Relaxed structures: YCuO2

In YCuO2, one Y atom in 8 was replaced by Lu or Ta. All runs used one cell of 32 atoms, in which the atoms and the lattice relaxed.

YCuO2 (P63/mmc), relaxed in SG4 (VASP):
{"group": "P6_3/mmc", "cell": {"a": 3.51, "c": 11.299}, "sites": [["Cu", "2c", "1/3", "2/3", 0.25], ["O", "4f", "1/3", "2/3", 0.0899], ["Y", "2a", 0, 0, 0]]}

Lu substituting for Y in YCuO2 (P63/mmc), 1 in 8, relaxed in r2SCAN (our DFT code):
{"group": "P-3m1", "cell": {"a": 7.04, "c": 11.335}, "sites": [["Cu", "2d", "1/3", "2/3", 0.7505], ["Cu", "6i", 0.1649, 0.3299, 0.2495], ["Lu", "1a", 0, 0, 0], ["O", "2d", "1/3", "2/3", 0.5909], ["O", "2d", "1/3", "2/3", 0.9101], ["O", "6i", 0.1639, 0.3279, 0.0899], ["O", "6i", 0.1667, 0.3334, 0.4091], ["Y", "1b", 0, 0, 0.5], ["Y", "3e", 0, 0.5, 0], ["Y", "3f", 0, 0.5, 0.5]]}

Lu substituting for Y in YCuO2 (P63/mmc), 1 in 8, relaxed in PBEsol (our DFT code):
{"group": "P-3m1", "cell": {"a": 7.005, "c": 11.259}, "sites": [["Cu", "2d", "1/3", "2/3", 0.7504], ["Cu", "6i", 0.1653, 0.3307, 0.2496], ["Lu", "1a", 0, 0, 0], ["O", "2d", "1/3", "2/3", 0.5906], ["O", "2d", "1/3", "2/3", 0.9104], ["O", "6i", 0.1642, 0.3284, 0.0897], ["O", "6i", 0.1667, 0.3334, 0.4095], ["Y", "1b", 0, 0, 0.5], ["Y", "3e", 0, 0.5, 0], ["Y", "3f", 0, 0.5, 0.5]]}

Lu substituting for Y in YCuO2 (P63/mmc), 1 in 8, relaxed in SG4 (VASP):
{"group": "P-3m1", "cell": {"a": 6.999, "c": 11.306}, "sites": [["Cu", "2d", "1/3", "2/3", 0.7504], ["Cu", "6i", 0.1646, 0.3293, 0.2497], ["Lu", "1a", 0, 0, 0], ["O", "2d", "1/3", "2/3", 0.5903], ["O", "2d", "1/3", "2/3", 0.9106], ["O", "6i", 0.1646, 0.3293, 0.0896], ["O", "6i", 0.1667, 0.3334, 0.4097], ["Y", "1b", 0, 0, 0.5], ["Y", "3e", 0, 0.5, 0], ["Y", "3f", 0, 0.5, 0.5]]}

Lu substituting for Y in YCuO2 (P63/mmc), 1 in 8, relaxed in r2SCAN+rVV10 (our DFT code):
{"group": "P-3m1", "cell": {"a": 7.014, "c": 11.317}, "sites": [["Cu", "2d", "1/3", "2/3", 0.7504], ["Cu", "6i", 0.1647, 0.3295, 0.2495], ["Lu", "1a", 0, 0, 0], ["O", "2d", "1/3", "2/3", 0.591], ["O", "2d", "1/3", "2/3", 0.91], ["O", "6i", 0.1639, 0.3278, 0.09], ["O", "6i", 0.1667, 0.3333, 0.409], ["Y", "1b", 0, 0, 0.5], ["Y", "3e", 0, 0.5, 0], ["Y", "3f", 0, 0.5, 0.5]]}

Lu substituting for Y in YCuO2 (P63/mmc), 1 in 8, relaxed in HSE06 (our DFT code):
{"group": "P-3m1", "cell": {"a": 7.033, "c": 11.386}, "sites": [["Cu", "2d", "1/3", "2/3", 0.7503], ["Cu", "6i", 0.1654, 0.3307, 0.2497], ["Lu", "1a", 0, 0, 0], ["O", "2d", "1/3", "2/3", 0.5906], ["O", "2d", "1/3", "2/3", 0.9102], ["O", "6i", 0.1646, 0.3293, 0.0899], ["O", "6i", 0.1666, 0.3333, 0.4094], ["Y", "1b", 0, 0, 0.5], ["Y", "3e", 0, 0.5, 0], ["Y", "3f", 0, 0.5, 0.5]]}

Ta substituting for Y in YCuO2 (P63/mmc), 1 in 8, spin-polarized, relaxed in r2SCAN (our DFT code) (doubtful):
{"group": "P-3m1", "cell": {"a": 7.055, "c": 11.151}, "sites": [["Cu", "2d", "1/3", "2/3", 0.7534], ["Cu", "6i", 0.1615, 0.323, 0.2459], ["O", "2d", "1/3", "2/3", 0.5912], ["O", "2d", "1/3", "2/3", 0.9166], ["O", "6i", 0.1526, 0.3053, 0.0826], ["O", "6i", 0.1664, 0.3329, 0.408], ["Ta", "1a", 0, 0, 0], ["Y", "1b", 0, 0, 0.5], ["Y", "3e", 0, 0.5, 0], ["Y", "3f", 0, 0.5, 0.5]]}

Ta substituting for Y in YCuO2 (P63/mmc), 1 in 8, spin-polarized, relaxed in PBEsol (our DFT code):
{"group": "P-3m1", "cell": {"a": 7.029, "c": 11.036}, "sites": [["Cu", "2d", "1/3", "2/3", 0.7536], ["Cu", "6i", 0.1623, 0.3246, 0.2451], ["O", "2d", "1/3", "2/3", 0.5908], ["O", "2d", "1/3", "2/3", 0.9173], ["O", "6i", 0.1529, 0.3057, 0.0811], ["O", "6i", 0.1665, 0.3329, 0.4083], ["Ta", "1a", 0, 0, 0], ["Y", "1b", 0, 0, 0.5], ["Y", "3e", 0, 0.5, 0], ["Y", "3f", 0, 0.5, 0.5]]}

Ta substituting for Y in YCuO2 (P63/mmc), 1 in 8, spin-polarized, relaxed in r2SCAN+rVV10 (our DFT code) (doubtful):
{"group": "P-3m1", "cell": {"a": 7.021, "c": 11.159}, "sites": [["Cu", "2d", "1/3", "2/3", 0.7532], ["Cu", "6i", 0.1613, 0.3227, 0.2462], ["O", "2d", "1/3", "2/3", 0.5913], ["O", "2d", "1/3", "2/3", 0.916], ["O", "6i", 0.1528, 0.3055, 0.0834], ["O", "6i", 0.1665, 0.3329, 0.4079], ["Ta", "1a", 0, 0, 0], ["Y", "1b", 0, 0, 0.5], ["Y", "3e", 0, 0.5, 0], ["Y", "3f", 0, 0.5, 0.5]]}
